Computed properties of BaSnO2 (Pmmn)

This crystal was derived from SrSnO2 (Pmmn) by replacing Sr by Ba.

HSE06: hybrid DFT (VASP), gave the structure
r2SCAN: meta-GGA DFT (VASP), relaxed for itself
MACE-MPA-0: machine-learned potential, relaxed for itself
r2SCAN+D3(BJ): meta-GGA DFT (VASP), relaxed for itself

Computing times, on virtual CPUs of a shared AMD EPYC server
Method | k-points | One run
HSE06 (VASP) | 4×3×2 | 4.8 min on 16 CPUs
r2SCAN (VASP) | 7×5×4 | 5.4 min on 1 CPU
r2SCAN+D3(BJ) (VASP) | 7×5×4 | 4.2 min on 2 CPUs
MS0 (VASP) | 7×5×4 | 3.3 min on 2 CPUs
r2SCAN0 (VASP) | 4×3×2 | 2.1 min on 16 CPUs
MACE-MPA-0 | n/a | under 1 s on 1 CPU
One run is the wall time to compute the 8-atom cell from scratch, at fixed geometry with those k-points, plus any analysis of its bands, orbitals and charges, which differs between methods. Semilocal runs correct the energies, forces and stresses of HSE06 (VASP) for a coarse k-mesh, and a single run's time leaves them out.

The HSE06 k-mesh is coarse, which can put its gap about 0.05 eV off.

Property | HSE06 | r2SCAN | MACE-MPA-0 | r2SCAN+D3(BJ)
Band gap (eV) | 2.16 | 1.59 | n/a | 1.56
Formation energy (eV/atom) | −1.984 | −2.131 | −2.063 | −2.159
Volume per atom (Å³) | 24.71 | 24.39 | 25.46 | 23.80
Harmonic-mean hole mass (m_e) | n/a | 1.78 | n/a | n/a

r2SCAN0 typically makes a semiconductor's gap 0.7 eV too wide. The hybrid r2SCAN0 in the program VASP disagrees on the band gap, giving 3.04 eV.

At 0 K, PBEsol in the program VASP finds almost no stiffness against one strain.

The crystal is orthorhombic, Pmmn (No. 59, origin choice 1), with a = 4.005 Å, b = 6.394 Å, c = 7.718 Å. Its sites are O 4e (0, 0.229, 0.819); Ba 2a (0, 0, 0.121); Sn 2a (0, 0, 0.649). Ba has 6 O at 2.69 to 2.75 Å.